Relaxed structures: MoTe2

Superlattices of MoTe2 and WTe2 were built with (0001) interfaces. Each has n planes of Mo and then n of W, and n was varied. Each stands free: its atoms and lattice relaxed, so the two kinds of layer share one in-plane lattice. The two pure crystals are given unstrained, in the same structure.

MoWTe4 (P-6m2), 1 + 1 superlattice, relaxed in r2SCAN+rVV10:
{"group": "P-6m2", "cell": {"a": 3.541, "c": 14.198}, "sites": [["Mo", "1d", "1/3", "2/3", 0.5], ["Te", "2h", "1/3", "2/3", 0.1267], ["Te", "2i", "2/3", "1/3", 0.3736], ["W", "1e", "2/3", "1/3", 0]]}

MoWTe4 (P-6m2), 1 + 1 superlattice, relaxed in r2SCAN+rVV10+SOC:
{"group": "P-6m2", "cell": {"a": 3.541, "c": 14.185}, "sites": [["Mo", "1d", "1/3", "2/3", 0.5], ["Te", "2h", "1/3", "2/3", 0.1268], ["Te", "2i", "2/3", "1/3", 0.3734], ["W", "1e", "2/3", "1/3", 0]]}

MoWTe4 (P-3m1), 2 + 2 superlattice, relaxed in r2SCAN+rVV10:
{"group": "P-3m1", "cell": {"a": 3.541, "c": 28.396}, "sites": [["Mo", "2d", "1/3", "2/3", 0.6249], ["Te", "2d", "1/3", "2/3", 0.3119], ["Te", "2d", "1/3", "2/3", 0.4383], ["Te", "2d", "1/3", "2/3", 0.8115], ["Te", "2d", "1/3", "2/3", 0.9382], ["W", "2d", "1/3", "2/3", 0.1251]]}

MoWTe4 (P-3m1), 2 + 2 superlattice, relaxed in rVV10:
{"group": "P-3m1", "cell": {"a": 3.598, "c": 28.477}, "sites": [["Mo", "2d", "1/3", "2/3", 0.6248], ["Te", "2d", "1/3", "2/3", 0.3111], ["Te", "2d", "1/3", "2/3", 0.4392], ["Te", "2d", "1/3", "2/3", 0.8106], ["Te", "2d", "1/3", "2/3", 0.9391], ["W", "2d", "1/3", "2/3", 0.1252]]}
